Relaxed structures: C10H15N3O8

In C10H15N3O8, every O atom was replaced by S, Se or Te. Each began in the structure of C10H15N3O8, and the atoms and the lattice relaxed within its symmetry.

C10H15N3O8 (P1), relaxed in HSE06+D3 (VASP):
36
Lattice="5.2639 0.0006 -0.0274 1.1525 7.5529 0.0449 2.2614 2.3333 7.708" pbc="T T T"
H 3.995 2.952 0.009
C 1.575 6.425 0.277
H 1.38 7.482 0.267
H 3.325 0.471 0.643
C 1.481 4.265 0.67
N 6.172 5.484 0.902
H 1.116 3.361 1.122
O 3.721 0.562 1.536
H 5.367 5.672 1.531
H 1.869 1.171 2.26
O 4.02 5.725 2.541
C 3.896 8.126 2.583
H 3.523 4.368 2.897
C 3.394 6.737 2.977
O 3.114 3.456 3.157
O 5.211 2.68 3.311
C 4.001 2.526 3.395
O 2.4 6.69 3.732
C 3.368 1.206 3.793
H 6.242 7.776 3.97
H 6.151 3.848 4.325
H 2.556 1.416 4.495
H 6.863 5.359 4.466
O 5.424 7.919 4.485
N 6.442 4.57 4.999
H 4.624 5.582 5.166
H 7.199 4.19 5.598
C 5.29 5.014 5.81
C 4.557 3.805 6.393
H 6.614 6.531 6.537
O 3.334 3.922 6.615
O 5.268 2.795 6.663
H 5.495 8.724 6.78
C 5.811 5.914 6.942
N 4.813 8.172 7.312
C 4.792 6.816 7.534

C10H15N3O8 (P1), relaxed in rVV10 (our DFT code):
36
Lattice="5.252 0.0283 -0.1153 1.1886 7.6404 0.039 2.1392 2.3841 7.6351" pbc="T T T"
H 4.018 2.997 -0.018
C 1.599 6.519 0.24
H 1.41 7.585 0.223
H 3.277 0.443 0.564
C 1.498 4.339 0.652
N 6.178 5.601 0.794
H 1.127 3.434 1.113
H 5.37 5.794 1.435
O 3.683 0.582 1.457
H 1.802 1.192 2.181
O 4.009 5.809 2.466
C 3.871 8.235 2.51
H 3.483 4.441 2.872
C 3.377 6.831 2.915
O 5.169 2.709 3.152
O 3.055 3.535 3.172
C 3.955 2.571 3.324
C 3.315 1.243 3.733
O 2.39 6.778 3.7
H 6.25 7.905 3.887
H 6.062 3.93 4.188
H 6.775 5.462 4.33
H 2.5 1.446 4.443
O 5.426 8.031 4.424
N 6.349 4.664 4.866
H 4.508 5.677 5.049
H 7.112 4.284 5.476
C 5.182 5.107 5.695
C 4.457 3.882 6.289
H 6.526 6.633 6.424
O 5.159 2.827 6.45
O 3.252 4.036 6.639
H 5.402 8.845 6.632
C 5.714 6.017 6.836
N 4.717 8.3 7.19
C 4.691 6.933 7.426

C10H15N3O8 (P1), relaxed in r2SCAN+D3(BJ) (our DFT code):
36
Lattice="5.2377 0.0319 -0.1131 1.1907 7.5428 0.0225 2.138 2.338 7.615" pbc="T T T"
H 4.016 2.969 -0.047
C 1.603 6.454 0.241
H 1.412 7.511 0.232
H 3.269 0.433 0.584
C 1.502 4.287 0.631
N 6.174 5.542 0.784
H 1.133 3.384 1.081
H 5.371 5.726 1.419
O 3.666 0.561 1.47
H 1.801 1.17 2.183
O 4.007 5.716 2.444
C 3.867 8.118 2.49
H 3.476 4.378 2.853
C 3.379 6.723 2.893
O 5.139 2.666 3.169
O 3.047 3.483 3.152
C 3.934 2.533 3.323
C 3.301 1.212 3.727
O 2.406 6.67 3.674
H 6.224 7.806 3.847
H 6.05 3.866 4.179
H 6.758 5.382 4.319
H 2.49 1.408 4.433
O 5.41 7.909 4.378
N 6.335 4.594 4.851
H 4.502 5.594 5.024
H 7.088 4.217 5.456
C 5.175 5.032 5.666
C 4.462 3.816 6.266
O 5.168 2.785 6.45
H 6.502 6.555 6.382
O 3.264 3.961 6.592
H 5.394 8.746 6.626
C 5.704 5.938 6.796
N 4.711 8.2 7.17
C 4.686 6.84 7.392

C10H15N3S8 (P1), relaxed in rVV10 (our DFT code):
36
Lattice="5.9048 0.1417 -0.6841 1.4705 8.6101 0.0532 1.6434 2.8545 8.9097" pbc="T T T"
H 3.99 3.32 -0.246
H 3.791 0.426 0.294
C 1.903 5.098 0.511
N 1.502 6.405 0.715
H 6.712 6.854 0.744
H 1.492 4.273 1.077
S 4.56 0.911 1.312
H 2.364 1.233 2.222
S 4.99 6.517 2.161
C 4.718 9.298 2.647
C 4.249 7.848 2.912
H 3.754 5.048 3.095
S 5.81 3.143 3.47
S 2.954 4.016 3.637
C 4.2 2.809 3.678
S 2.938 7.678 3.963
C 5.12 10.016 3.98
H 7.392 9.254 4.388
H 4.185 10.087 4.557
H 5.539 5.069 4.955
H 5.956 6.709 5.104
S 6.221 9.018 5.065
N 5.795 5.82 5.63
H 6.7 5.524 6.067
H 3.952 6.655 6.168
C 4.722 6.061 6.68
S 4.959 3.323 6.931
C 4.105 4.753 7.18
H 5.314 9.709 7.402
H 6.299 7.326 7.511
C 5.358 6.876 7.862
S 2.64 4.919 8.034
N 4.641 9.302 8.068
C 4.506 7.965 8.435
H 3.751 11.158 8.729
C 3.824 10.071 8.804

C10H15N3S8 (P1), relaxed in r2SCAN+D3(BJ) (our DFT code):
36
Lattice="5.925 0.1223 -0.6951 1.4368 8.5219 -0.0548 1.6284 2.7095 8.9267" pbc="T T T"
H 3.967 3.303 -0.339
H 3.696 0.364 0.31
C 1.934 5.093 0.477
N 1.545 6.394 0.673
H 6.799 6.83 0.693
H 1.539 4.283 1.062
S 4.497 0.831 1.293
S 5.045 6.361 2.106
H 2.359 1.126 2.294
C 4.695 9.111 2.557
C 4.259 7.663 2.828
H 3.872 4.896 2.998
S 5.882 2.97 3.448
S 3.059 3.882 3.556
C 4.278 2.674 3.651
S 2.953 7.483 3.861
C 5.138 9.815 3.878
H 7.378 9.03 4.253
H 4.22 9.919 4.462
H 5.404 4.918 4.933
S 6.222 8.815 4.939
H 5.861 6.531 5.055
N 5.687 5.66 5.587
H 6.579 5.344 6.008
H 3.884 6.528 6.142
C 4.645 5.924 6.638
S 4.875 3.218 6.926
C 4.02 4.635 7.15
H 5.253 9.52 7.327
H 6.238 7.16 7.435
C 5.31 6.717 7.802
S 2.563 4.822 7.976
N 4.608 9.124 8.011
C 4.484 7.802 8.394
H 3.739 10.976 8.664
C 3.82 9.898 8.755
